Relaxed structures: Mg2ZrTiS6

A uniaxial stress strained Mg2ZrTiS6 along [11-20]. Positive strain is tensile. The atoms and the rest of the lattice relaxed, so that the only stress is the imposed one.

Mg2ZrTiS6 (R3), -1% uniaxial strain along [11-20], relaxed in PBE:
10
Lattice="3.1455 -5.8386 -1.8424 -0.0006 -5.838 3.6819 -3.1467 -5.8392 -1.8423" pbc="T T T"
S 1.126 -7.317 -1.999
S -1.215 -10.195 -1.879
S 2.212 -10.187 -0.144
Zr -0.006 -14.78 -0.011
Mg -0.009 -11.386 0.007
S -2.264 -7.322 -0.001
Mg 0.007 -6.138 -0.006
Ti 0 -2.751 0.006
S -0.985 -10.192 2.02
S 1.125 -7.31 1.992

Mg2ZrTiS6 (R3), -2% uniaxial strain along [11-20], relaxed in PBE:
10
Lattice="3.1125 -5.8539 -1.8511 -0.0021 -5.8525 3.6941 -3.1161 -5.8559 -1.8508" pbc="T T T"
S 1.107 -7.337 -2.013
S -1.19 -10.226 -1.889
S 2.184 -10.21 -0.15
Zr -0.015 -14.817 -0.023
Mg -0.019 -11.423 0.013
S -2.238 -7.348 -0.004
Mg 0.013 -6.149 -0.014
Ti 0 -2.761 0.013
S -0.973 -10.219 2.03
S 1.102 -7.322 1.999

Mg2ZrTiS6 (R3), -3% uniaxial strain along [11-20], relaxed in PBE:
10
Lattice="3.0789 -5.8695 -1.861 -0.0039 -5.8663 3.7056 -3.0862 -5.8734 -1.8608" pbc="T T T"
S 1.086 -7.359 -2.029
S -1.165 -10.258 -1.902
S 2.157 -10.233 -0.157
Zr -0.025 -14.853 -0.04
Mg -0.031 -11.46 0.017
S -2.212 -7.374 -0.01
Mg 0.019 -6.16 -0.023
Ti 0 -2.771 0.019
S -0.96 -10.244 2.039
S 1.077 -7.334 2.006

Mg2ZrTiS6 (R3), -3% uniaxial strain along [11-20], other dimensions held, relaxed in PBE:
10
Lattice="3.0825 -5.8229 -1.8348 0 -5.8229 3.6695 -3.0825 -5.8229 -1.8348" pbc="T T T"
S 1.098 -7.289 -1.987
S -1.163 -10.173 -1.864
S 2.157 -10.161 -0.142
Zr -0.011 -14.729 -0.019
Mg -0.017 -11.38 0.018
S -2.207 -7.298 -0.006
Mg 0.018 -6.11 -0.011
Ti 0.001 -2.758 0.014
S -0.957 -10.17 2.011
S 1.081 -7.276 1.986
